Relaxed structures: AlTaO4

In AlTaO4, a fraction x of the Ta atoms was replaced by Nb. Every composition used one cell of 12 atoms with 2 of these sites, and the atoms and the lattice relaxed.

AlTaO4 (Cmc21), unstable to distortion according to a learned potential, relaxed in PBEsol (GPAW):
{"group": "Cmc2_1", "cell": {"a": 3.632, "b": 15.943, "c": 4.938}, "sites": [["Al", "4a", 0, 0.2406, 0.0057], ["O", "4a", 0, 0.1257, 0.886], ["O", "4a", 0, 0.2652, 0.38], ["O", "4a", 0, 0.3517, 0.9352], ["O", "4a", 0, 0.4882, 0.5927], ["Ta", "4a", 0, 0.4111, 0.2669]]}

Al2TaNbO8 (Cm), unstable to distortion according to a learned potential, relaxed in PBEsol (GPAW):
{"group": "Cm", "cell": {"a": 15.974, "b": 3.612, "c": 4.945, "beta": 90.03}, "sites": [["Al", "2a", 0.2405, 0, 0.4988], ["Al", "2a", 0.2589, 0.5, 0.996], ["Nb", "2a", 0.088, 0.5, 0.7372], ["O", "2a", 0.012, 0.5, 0.4014], ["O", "2a", 0.1259, 0, 0.6142], ["O", "2a", 0.1472, 0.5, 0.0608], ["O", "2a", 0.2366, 0.5, 0.6237], ["O", "2a", 0.2639, 0, 0.1239], ["O", "2a", 0.3524, 0, 0.5639], ["O", "2a", 0.3744, 0.5, 0.111], ["O", "2a", 0.489, 0, 0.901], ["Ta", "2a", 0.4112, 0, 0.2348]]}
